Relaxed structures: Ca2Mg3Ga

In Ca2Mg3Ga, a fraction x of the Ca atoms was replaced by Sr. Every composition used one cell of 12 atoms with 4 of these sites, and the atoms and the lattice relaxed.

Ca2Mg3Ga (R-3m), relaxed in optB86b-vdW (VASP):
{"group": "R-3m", "cell": {"a": 5.995, "c": 14.657}, "sites": [["Ca", "6c", 0, 0, 0.3728], ["Ga", "3a", 0, 0, 0], ["Mg", "9d", 0, 0.5, 0.5]]}

Ca2Mg3Ga (R-3m), relaxed in rMS-RPBEl (VASP):
{"group": "R-3m", "cell": {"a": 6.132, "c": 15.006}, "sites": [["Ca", "6c", 0, 0, 0.3724], ["Ga", "3a", 0, 0, 0], ["Mg", "9d", 0, 0.5, 0.5]]}

Ca2Mg3Ga (R-3m), relaxed in HSE03 (our DFT code):
{"group": "R-3m", "cell": {"a": 6.059, "c": 14.862}, "sites": [["Ca", "6c", 0, 0, 0.3728], ["Ga", "3a", 0, 0, 0], ["Mg", "9d", 0, 0.5, 0.5]]}

SrCa3Mg6Ga2 (R3m), relaxed in PBEsol (our DFT code):
{"group": "R3m", "cell": {"a": 6.031, "c": 29.523}, "sites": [["Ca", "3a", 0, 0, 0.1871], ["Ca", "3a", 0, 0, 0.3137], ["Ca", "3a", 0, 0, 0.6859], ["Ga", "3a", 0, 0, 0.5002], ["Ga", "3a", 0, 0, 0.9998], ["Mg", "9b", 0.0012, 0.5006, 0.2512], ["Mg", "9b", 0.167, 0.334, 0.0819], ["Sr", "3a", 0, 0, 0.8139]]}

SrCa3Mg6Ga2 (R3m), relaxed in rMS-RPBEl (VASP):
{"group": "R3m", "cell": {"a": 6.177, "c": 30.308}, "sites": [["Ca", "3a", 0, 0, 0.187], ["Ca", "3a", 0, 0, 0.3141], ["Ca", "3a", 0, 0, 0.6859], ["Ga", "3a", 0, 0, 0.0001], ["Ga", "3a", 0, 0, 0.4998], ["Mg", "9b", 0.001, 0.5005, 0.2512], ["Mg", "9b", 0.167, 0.3341, 0.0819], ["Sr", "3a", 0, 0, 0.8137]]}

SrCaMg3Ga (R3m), relaxed in r2SCAN (our DFT code):
{"group": "R3m", "cell": {"a": 6.119, "c": 15.063}, "sites": [["Ca", "3a", 0, 0, 0.6268], ["Ga", "3a", 0, 0, 0.0003], ["Mg", "9b", 0.0008, 0.5004, 0.5002], ["Sr", "3a", 0, 0, 0.3722]]}

SrCaMg3Ga (R3m), relaxed in PBEsol (our DFT code):
{"group": "R3m", "cell": {"a": 6.077, "c": 14.895}, "sites": [["Ca", "3a", 0, 0, 0.373], ["Ga", "3a", 0, 0, 0.9998], ["Mg", "9b", 0.1671, 0.3341, 0.8331], ["Sr", "3a", 0, 0, 0.6278]]}

SrCaMg3Ga (R3m), relaxed in optB86b-vdW (VASP):
{"group": "R3m", "cell": {"a": 6.091, "c": 14.95}, "sites": [["Ca", "3a", 0, 0, 0.3732], ["Ga", "3a", 0, 0, 0.9998], ["Mg", "9b", 0.1671, 0.3342, 0.8331], ["Sr", "3a", 0, 0, 0.6277]]}

SrCaMg3Ga (R3m), relaxed in rMS-RPBEl (VASP):
{"group": "R3m", "cell": {"a": 6.226, "c": 15.293}, "sites": [["Ca", "3a", 0, 0, 0.3731], ["Ga", "3a", 0, 0, 0], ["Mg", "9b", 0.1669, 0.3338, 0.8331], ["Sr", "3a", 0, 0, 0.6277]]}

SrCaMg3Ga (R3m), relaxed in HSE06 (our DFT code):
{"group": "R3m", "cell": {"a": 6.155, "c": 15.149}, "sites": [["Ca", "3a", 0, 0, 0.6267], ["Ga", "3a", 0, 0, 0.0003], ["Mg", "9b", 0.0006, 0.5003, 0.5003], ["Sr", "3a", 0, 0, 0.3721]]}

SrCaMg3Ga (R3m), relaxed in HSE03 (our DFT code):
{"group": "R3m", "cell": {"a": 6.159, "c": 15.148}, "sites": [["Ca", "3a", 0, 0, 0.6267], ["Ga", "3a", 0, 0, 0.0003], ["Mg", "9b", 0.0006, 0.5003, 0.5003], ["Sr", "3a", 0, 0, 0.3722]]}

Sr3CaMg6Ga2 (R3m), relaxed in PBEsol (our DFT code):
{"group": "R3m", "cell": {"a": 6.123, "c": 30.08}, "sites": [["Ca", "3a", 0, 0, 0.8136], ["Ga", "3a", 0, 0, 0.0004], ["Ga", "3a", 0, 0, 0.4998], ["Mg", "9b", 0.0003, 0.5002, 0.7512], ["Mg", "9b", 0.1673, 0.3347, 0.5822], ["Sr", "3a", 0, 0, 0.1857], ["Sr", "3a", 0, 0, 0.3137], ["Sr", "3a", 0, 0, 0.6866]]}

Sr2Mg3Ga (R-3m), relaxed in r2SCAN (our DFT code):
{"group": "R-3m", "cell": {"a": 6.215, "c": 15.379}, "sites": [["Ga", "3a", 0, 0, 0], ["Mg", "9d", 0, 0.5, 0.5], ["Sr", "6c", 0, 0, 0.3723]]}

Sr2Mg3Ga (R-3m), relaxed in PBEsol (our DFT code):
{"group": "R-3m", "cell": {"a": 6.166, "c": 15.183}, "sites": [["Ga", "3a", 0, 0, 0], ["Mg", "9d", 0, 0.5, 0.5], ["Sr", "6c", 0, 0, 0.3723]]}

Sr2Mg3Ga (R-3m), relaxed in optB86b-vdW (VASP):
{"group": "R-3m", "cell": {"a": 6.182, "c": 15.255}, "sites": [["Ga", "3a", 0, 0, 0], ["Mg", "9d", 0, 0.5, 0.5], ["Sr", "6c", 0, 0, 0.3725]]}

Sr2Mg3Ga (R-3m), relaxed in rMS-RPBEl (VASP):
{"group": "R-3m", "cell": {"a": 6.319, "c": 15.525}, "sites": [["Ga", "3a", 0, 0, 0], ["Mg", "9d", 0, 0.5, 0.5], ["Sr", "6c", 0, 0, 0.3726]]}

Sr2Mg3Ga (R-3m), relaxed in HSE06 (our DFT code):
{"group": "R-3m", "cell": {"a": 6.249, "c": 15.451}, "sites": [["Ga", "3a", 0, 0, 0], ["Mg", "9d", 0, 0.5, 0.5], ["Sr", "6c", 0, 0, 0.3722]]}
